Relaxed structures: WMoGeSi3

In WMoGeSi3, one Mo atom in 4 was replaced by Nb, Re or Pb. All runs used one cell of 24 atoms, in which the atoms and the lattice relaxed.

WMoGeSi3 (P4mm), relaxed in r2SCAN (VASP):
{"group": "P4mm", "cell": {"a": 3.237, "c": 7.911}, "sites": [["Ge", "1a", 0, 0, 0.3356], ["Mo", "1a", 0, 0, 0.9977], ["Si", "1a", 0, 0, 0.6688], ["Si", "1b", 0.5, 0.5, 0.1573], ["Si", "1b", 0.5, 0.5, 0.834], ["W", "1b", 0.5, 0.5, 0.5065]]}

Nb substituting for Mo in WMoGeSi3 (P4mm), 1 in 4, relaxed in r2SCAN (VASP):
{"group": "I4mm", "cell": {"a": 6.489, "c": 15.911}, "sites": [["Ge", "2a", 0, 0, 0.3319], ["Ge", "2a", 0, 0, 0.8326], ["Ge", "4b", 0, 0.5, 0.3322], ["Mo", "2a", 0, 0, 0.5011], ["Mo", "4b", 0, 0.5, 0.0012], ["Nb", "2a", 0, 0, 0.0007], ["Si", "2a", 0, 0, 0.1656], ["Si", "2a", 0, 0, 0.6659], ["Si", "4b", 0, 0.5, 0.1657], ["Si", "8c", 0.2482, 0.2482, 0.421], ["Si", "8c", 0.2488, 0.2488, 0.5833], ["W", "8c", 0.2499, 0.2499, 0.7467]]}

Nb substituting for Mo in WMoGeSi3 (P4mm), 1 in 4, relaxed in LDA (GPAW):
{"group": "I4mm", "cell": {"a": 6.428, "c": 15.825}, "sites": [["Ge", "2a", 0, 0, 0.3321], ["Ge", "2a", 0, 0, 0.8328], ["Ge", "4b", 0, 0.5, 0.3323], ["Mo", "2a", 0, 0, 0.5011], ["Mo", "4b", 0, 0.5, 0.0012], ["Nb", "2a", 0, 0, 0.0007], ["Si", "2a", 0, 0, 0.1655], ["Si", "2a", 0, 0, 0.6658], ["Si", "4b", 0, 0.5, 0.1656], ["Si", "8c", 0.2484, 0.2484, 0.4208], ["Si", "8c", 0.249, 0.249, 0.5832], ["W", "8c", 0.2499, 0.2499, 0.7469]]}

Re substituting for Mo in WMoGeSi3 (P4mm), 1 in 4, relaxed in r2SCAN (VASP):
{"group": "I4mm", "cell": {"a": 6.468, "c": 15.796}, "sites": [["Ge", "2a", 0, 0, 0.3321], ["Ge", "2a", 0, 0, 0.8318], ["Ge", "4b", 0, 0.5, 0.3325], ["Mo", "2a", 0, 0, 0.5011], ["Mo", "4b", 0, 0.5, 0.0011], ["Re", "2a", 0, 0, 0.0017], ["Si", "2a", 0, 0, 0.1657], ["Si", "2a", 0, 0, 0.6657], ["Si", "4b", 0, 0.5, 0.1654], ["Si", "8c", 0.2493, 0.2493, 0.5833], ["Si", "8c", 0.2498, 0.2498, 0.421], ["W", "8c", 0.2499, 0.2499, 0.2467]]}

Re substituting for Mo in WMoGeSi3 (P4mm), 1 in 4, relaxed in LDA (GPAW):
{"group": "I4mm", "cell": {"a": 6.408, "c": 15.727}, "sites": [["Ge", "2a", 0, 0, 0.3324], ["Ge", "2a", 0, 0, 0.8319], ["Ge", "4b", 0, 0.5, 0.3327], ["Mo", "2a", 0, 0, 0.5011], ["Mo", "4b", 0, 0.5, 0.0011], ["Re", "2a", 0, 0, 0.0017], ["Si", "2a", 0, 0, 0.1656], ["Si", "2a", 0, 0, 0.6655], ["Si", "4b", 0, 0.5, 0.1653], ["Si", "8c", 0.2492, 0.2492, 0.5832], ["Si", "8c", 0.2498, 0.2498, 0.4209], ["W", "8c", 0.2499, 0.2499, 0.2468]]}

Pb substituting for Mo in WMoGeSi3 (P4mm), 1 in 4, relaxed in r2SCAN (VASP):
{"group": "I4mm", "cell": {"a": 6.645, "c": 15.946}, "sites": [["Ge", "2a", 0, 0, 0.3321], ["Ge", "2a", 0, 0, 0.8259], ["Ge", "4b", 0, 0.5, 0.3313], ["Mo", "2a", 0, 0, 0.5012], ["Mo", "4b", 0, 0.5, 0.0009], ["Pb", "2a", 0, 0, 0.0043], ["Si", "2a", 0, 0, 0.176], ["Si", "2a", 0, 0, 0.6674], ["Si", "4b", 0, 0.5, 0.1648], ["Si", "8c", 0.2314, 0.2314, 0.5855], ["Si", "8c", 0.2353, 0.2353, 0.4182], ["W", "8c", 0.2495, 0.2495, 0.2461]]}

Pb substituting for Mo in WMoGeSi3 (P4mm), 1 in 4, relaxed in LDA (GPAW):
{"group": "I4mm", "cell": {"a": 6.566, "c": 15.902}, "sites": [["Ge", "2a", 0, 0, 0.3316], ["Ge", "2a", 0, 0, 0.8265], ["Ge", "4b", 0, 0.5, 0.3316], ["Mo", "2a", 0, 0, 0.5012], ["Mo", "4b", 0, 0.5, 0.0009], ["Pb", "2a", 0, 0, 0.0039], ["Si", "2a", 0, 0, 0.1749], ["Si", "2a", 0, 0, 0.6678], ["Si", "4b", 0, 0.5, 0.1649], ["Si", "8c", 0.2325, 0.2325, 0.5859], ["Si", "8c", 0.236, 0.236, 0.4176], ["W", "8c", 0.2494, 0.2494, 0.2464]]}
